CaPb3Se4 (Pm-3m)

CaPb3Se4 was built from CaSe (Fm-3m) by replacing 75% of the Ca by Pb in an ordered pattern.

PBEsol: plane-wave DFT (VASP), gave the structure
PET-OMAD-S: machine-learned potential, relaxed for itself
r2SCAN: meta-GGA DFT (VASP), at the PBEsol geometry

Computing times, on virtual CPUs of a shared server
Method | k-points | One run
PBEsol (VASP) | 5×5×5 | 61 s on 1 CPU
r2SCAN (VASP) | 5×5×5 | 2 min on 1 CPU
PET-OMAD-S | n/a | 1.4 s on 1 CPU
One run is the wall time to compute the 8-atom cell from scratch, at fixed geometry with those k-points, plus any analysis of its bands, orbitals and charges, which differs between methods.

Spin-orbit coupling is left out of the properties listed below, though the crystal holds Pb. The thermal expansion is from quasi-harmonic theory to first order, for the perfect crystal. Against 85 measured crystals, PBEsol's mean coefficient was typically 8% off in insulators and 12% in metals, mostly too low, and one time in ten a quarter off or more. The phonons were computed in supercells, with k-meshes of their own. The learned potential's expansion is only a rough guide: typically 10% off PBEsol's, and at times a third or more.

The crystal is cubic (Pm-3m). Its primitive cell in POSCAR format:
CaPb3Se4
1.0
-6.0581 0 0
0 0 6.0581
0 6.0581 0
Pb Ca Se
3 1 4
Direct
0 0 0
0 0.5 0.5
0.5 0 0.5
0.5 0.5 0
0.5 0.5 0.5
0.5 0 0
0 0.5 0
0 0 0.5

Property | PBEsol | PET-OMAD-S | r2SCAN
Band gap (eV) | 0.20 | n/a | 0.58
Formation energy (eV/atom) | −0.911 | n/a | n/a
Volume per atom (Å³) | 27.79 | 27.80 | n/a
Mean linear thermal expansion coefficient at 300 K (10⁻⁶/K) | 17.4 | 18.6 | n/a

The PBEsol gap is so narrow that the bands may be crossed or inverted.

At 0 K, PBEsol finds no imaginary vibration at the zone centre. Its PBEsol energy of mixing from CaSe and PbSe in the Fm-3m structure is +6 meV/atom.